Relaxed structures: K2AgBiSb2

In K2AgBiSb2, every K atom was replaced by Na or Cs. Each began in the structure of K2AgBiSb2, and the atoms and the lattice relaxed within its symmetry.

K2AgBiSb2 (P-4m2), relaxed in RPBE (SIESTA):
{"group": "P-4m2", "cell": {"a": 5.093, "c": 8.521}, "sites": [["Ag", "1b", 0.5, 0.5, 0], ["Bi", "1a", 0, 0, 0], ["K", "2g", 0, 0.5, 0.3375], ["Sb", "2g", 0, 0.5, 0.7823]]}

Na2AgBiSb2 (P-4m2), relaxed in RPBE (SIESTA):
{"group": "P-4m2", "cell": {"a": 4.85, "c": 7.958}, "sites": [["Ag", "1b", 0.5, 0.5, 0], ["Bi", "1a", 0, 0, 0], ["Na", "2g", 0, 0.5, 0.3363], ["Sb", "2g", 0, 0.5, 0.7496]]}

Cs2AgBiSb2 (P-4m2), relaxed in RPBE (SIESTA):
{"group": "P-4m2", "cell": {"a": 5.413, "c": 8.872}, "sites": [["Ag", "1b", 0.5, 0.5, 0], ["Bi", "1a", 0, 0, 0], ["Cs", "2g", 0, 0.5, 0.328], ["Sb", "2g", 0, 0.5, 0.822]]}
